TaNbVN3 (P3m1)

The starting structure is that of NbN (P-6m2), with 1/3 of the Nb replaced by Ta and 1/3 of the Nb replaced by V in one ordered arrangement.

Method
The geometry is from PBE (GPAW, 850 eV cutoff) under symmetry constraints. Values from the machine-learned potential MACE-MPA-0 and r2SCAN (VASP) follow a separate relaxation.

Computing times, on virtual CPUs of a shared server
Method | k-points | One run
PBE (GPAW) | 14×14×4 | 88 s on 8 CPUs
r2SCAN (VASP) | 14×14×4 | not given
MACE-MPA-0 | n/a | under 1 s on 1 CPU
One run is the wall time to compute the 6-atom cell from scratch, at fixed geometry with those k-points, plus any analysis of its bands, orbitals and charges, which differs between methods.

The density of states is a broadened average over interpolated bands, and can be 20% or more from the value at the Fermi level itself. The orbitals' densities at the program's own Fermi level add up to more than the PBE density of states. Two such values in three are over 10% too low, and some by half.

Structure
Trigonal, P3m1 (No. 156), with a = 2.901 Å, c = 8.428 Å
N 1a (0, 0, 0.000), 1a (0, 0, 0.344), 1a (0, 0, 0.656)
V 1b (1/3, 2/3, 0.501)
Nb 1b (1/3, 2/3, 0.827)
Ta 1b (1/3, 2/3, 0.173)

Properties
Formation energy (eV/atom): PBE gives −1.096, MACE-MPA-0 gives −1.001, r2SCAN gives −1.321
Volume per atom (Å³): PBE gives 10.23, MACE-MPA-0 gives 10.24, r2SCAN gives 10.14
Bulk modulus (GPa): MACE-MPA-0 gives 319
Density of states at E_F (states/eV per atom): PBE gives 0.12, r2SCAN gives 0.08

It has no band gap in PBE, and the states at the Fermi level are mainly V d, Nb d and Ta d.

Stability
At 0 K, MACE-MPA-0 finds no imaginary vibration in a supercell of 24 atoms.